Relaxed structures: HfO2

Films of HfO2 with (100) faces were cut to different thicknesses. Each has the bulk's composition, and bare surfaces. The in-plane lattice was held at the bulk's, and all atoms relaxed.

The (100) surface of HfO2 (P21/c), 5.0 Å film, relaxed in HSE06:
12
Lattice="5.1745 0 0 0 5.3016 0 0 0 17.3086" pbc="T T F"
O 1.612 1.15 6.565
O 0.975 3.801 6.565
Hf 0.398 2.233 7.599
Hf 2.189 4.884 7.599
O 3.933 0.975 8.223
O 3.829 3.626 8.223
O 1.242 0.737 9.086
O 1.346 3.388 9.086
Hf 2.985 2.13 9.709
Hf 4.777 4.781 9.709
O 3.562 0.562 10.744
O 4.199 3.213 10.744

The (100) surface of HfO2 (P21/c), 5.0 Å film, relaxed in PBEsol:
12
Lattice="5.1769 0 0 0 5.2708 0 0 0 17.3086" pbc="T T F"
O 1.63 1.16 6.579
O 0.958 3.795 6.579
Hf 0.401 2.219 7.621
Hf 2.187 4.854 7.621
O 3.94 0.958 8.209
O 3.826 3.593 8.209
O 1.237 0.745 9.1
O 1.351 3.38 9.1
Hf 2.99 2.119 9.688
Hf 4.775 4.755 9.688
O 3.547 0.543 10.73
O 4.219 3.178 10.73

The (100) surface of HfO2 (P21/c), 5.0 Å film, relaxed in r2SCAN:
12
Lattice="5.1812 0 0 0 5.2955 0 0 0 17.3086" pbc="T T F"
O 1.622 1.16 6.57
O 0.968 3.807 6.57
Hf 0.399 2.232 7.606
Hf 2.192 4.88 7.606
O 3.94 0.971 8.216
O 3.832 3.619 8.216
O 1.241 0.739 9.093
O 1.349 3.387 9.093
Hf 2.989 2.126 9.702
Hf 4.782 4.774 9.702
O 3.559 0.551 10.739
O 4.213 3.199 10.739

The (100) surface of HfO2 (P21/c), 10.0 Å film, relaxed in HSE06:
24
Lattice="5.1745 0 0 0 5.3016 0 0 0 22.3326" pbc="T T F"
O 1.635 1.171 6.535
O 0.953 3.822 6.535
Hf 0.369 2.239 7.56
Hf 2.219 4.89 7.56
O 3.94 0.949 8.324
O 3.822 3.599 8.324
O 1.26 0.76 8.998
O 1.327 3.41 8.998
Hf 2.855 2.147 9.769
Hf 4.907 4.798 9.769
O 3.444 0.41 10.804
O 4.318 3.061 10.804
O 1.731 2.158 11.529
O 0.856 4.809 11.529
Hf 2.32 0.422 12.564
Hf 0.268 3.072 12.564
O 3.914 1.809 13.335
O 3.847 4.46 13.335
O 1.235 1.62 14.008
O 1.353 4.271 14.008
Hf 4.806 0.33 14.772
Hf 2.956 2.981 14.772
O 3.54 1.398 15.797
O 4.222 4.049 15.797

The (100) surface of HfO2 (P21/c), 10.0 Å film, relaxed in PBEsol:
24
Lattice="5.1769 0 0 0 5.2708 0 0 0 22.3326" pbc="T T F"
O 1.647 1.174 6.563
O 0.942 3.81 6.563
Hf 0.372 2.223 7.595
Hf 2.216 4.858 7.595
O 3.945 0.93 8.33
O 3.82 3.565 8.33
O 1.256 0.765 9.027
O 1.332 3.401 9.027
Hf 2.865 2.136 9.769
Hf 4.901 4.772 9.769
O 3.418 0.379 10.799
O 4.347 3.015 10.799
O 1.759 2.174 11.534
O 0.83 4.81 11.534
Hf 2.312 0.417 12.563
Hf 0.276 3.053 12.563
O 3.921 1.788 13.306
O 3.845 4.424 13.306
O 1.232 1.624 14.002
O 1.357 4.259 14.002
Hf 4.805 0.331 14.737
Hf 2.961 2.966 14.737
O 3.53 1.379 15.77
O 4.235 4.015 15.77

The (100) surface of HfO2 (P21/c), 10.0 Å film, relaxed in r2SCAN:
24
Lattice="5.1812 0 0 0 5.2955 0 0 0 22.3326" pbc="T T F"
O 1.643 1.184 6.544
O 0.948 3.831 6.544
Hf 0.369 2.242 7.571
Hf 2.221 4.89 7.571
O 3.947 0.949 8.323
O 3.825 3.596 8.323
O 1.26 0.765 9.01
O 1.331 3.413 9.01
Hf 2.861 2.149 9.768
Hf 4.911 4.797 9.768
O 3.436 0.396 10.8
O 4.336 3.044 10.8
O 1.745 2.169 11.532
O 0.846 4.817 11.532
Hf 2.32 0.417 12.564
Hf 0.271 3.064 12.564
O 3.921 1.8 13.323
O 3.851 4.448 13.323
O 1.235 1.617 14.009
O 1.356 4.265 14.009
Hf 4.812 0.323 14.761
Hf 2.96 2.971 14.761
O 3.538 1.382 15.788
O 4.234 4.03 15.788

The (100) surface of HfO2 (P21/c), 15.1 Å film, relaxed in HSE06:
36
Lattice="5.1745 0 0 0 5.3016 0 0 0 27.3567" pbc="T T F"
O 1.635 1.172 6.519
O 0.953 3.823 6.519
Hf 0.366 2.24 7.543
Hf 2.221 4.89 7.543
O 3.942 0.948 8.313
O 3.82 3.599 8.313
O 1.265 0.761 8.981
O 1.322 3.412 8.981
Hf 2.844 2.15 9.757
Hf 4.917 4.801 9.757
O 3.46 0.419 10.8
O 4.301 3.07 10.8
O 1.73 2.162 11.509
O 0.858 4.813 11.509
Hf 2.356 0.422 12.547
Hf 0.231 3.072 12.547
O 3.921 1.788 13.418
O 3.84 4.438 13.418
O 1.253 1.637 13.938
O 1.334 4.288 13.938
Hf 4.944 0.352 14.809
Hf 2.818 3.003 14.809
O 3.445 1.263 15.848
O 4.317 3.913 15.848
O 0.873 0.355 16.557
O 1.714 3.005 16.557
Hf 2.33 1.275 17.6
Hf 0.257 3.926 17.6
O 3.853 0.013 18.376
O 3.909 2.664 18.376
O 1.232 2.477 19.043
O 1.355 5.128 19.043
Hf 4.808 1.185 19.814
Hf 2.953 3.836 19.814
O 3.54 2.253 20.838
O 4.222 4.904 20.838

The (100) surface of HfO2 (P21/c), 15.1 Å film, relaxed in PBEsol:
36
Lattice="5.1769 0 0 0 5.2708 0 0 0 27.3567" pbc="T T F"
O 1.651 1.176 6.563
O 0.938 3.811 6.563
Hf 0.37 2.222 7.593
Hf 2.219 4.857 7.593
O 3.948 0.926 8.335
O 3.817 3.562 8.335
O 1.262 0.764 9.025
O 1.327 3.399 9.025
Hf 2.854 2.136 9.773
Hf 4.911 4.772 9.773
O 3.43 0.382 10.807
O 4.335 3.017 10.807
O 1.76 2.179 11.532
O 0.828 4.814 11.532
Hf 2.35 0.417 12.562
Hf 0.239 3.052 12.562
O 3.928 1.765 13.407
O 3.838 4.401 13.407
O 1.249 1.64 13.95
O 1.339 4.275 13.95
Hf 4.938 0.353 14.794
Hf 2.827 2.988 14.794
O 3.417 1.226 15.824
O 4.349 3.861 15.824
O 0.842 0.388 16.549
O 1.747 3.023 16.549
Hf 2.323 1.269 17.584
Hf 0.266 3.904 17.584
O 3.85 0.006 18.332
O 3.915 2.641 18.332
O 1.229 2.479 19.021
O 1.36 5.114 19.021
Hf 4.807 1.183 19.763
Hf 2.958 3.819 19.763
O 3.526 2.229 20.794
O 4.239 4.865 20.794

The (100) surface of HfO2 (P21/c), 15.1 Å film, relaxed in r2SCAN:
36
Lattice="5.1812 0 0 0 5.2955 0 0 0 27.3567" pbc="T T F"
O 1.648 1.193 6.535
O 0.943 3.84 6.535
Hf 0.367 2.248 7.559
Hf 2.224 4.896 7.559
O 3.95 0.952 8.317
O 3.822 3.6 8.317
O 1.266 0.771 8.998
O 1.325 3.418 8.998
Hf 2.85 2.156 9.761
Hf 4.921 4.804 9.761
O 3.45 0.407 10.8
O 4.322 3.055 10.8
O 1.746 2.179 11.519
O 0.845 4.827 11.519
Hf 2.357 0.421 12.553
Hf 0.233 3.069 12.553
O 3.928 1.783 13.41
O 3.843 4.43 13.41
O 1.253 1.638 13.946
O 1.338 4.286 13.946
Hf 4.948 0.352 14.804
Hf 2.824 3 14.804
O 3.436 1.242 15.838
O 4.336 3.889 15.838
O 0.86 0.366 16.557
O 1.731 3.014 16.557
Hf 2.331 1.265 17.595
Hf 0.26 3.913 17.595
O 3.856 0.003 18.359
O 3.916 2.65 18.359
O 1.231 2.469 19.039
O 1.359 5.116 19.039
Hf 4.815 1.173 19.798
Hf 2.957 3.82 19.798
O 3.533 2.228 20.822
O 4.238 4.876 20.822
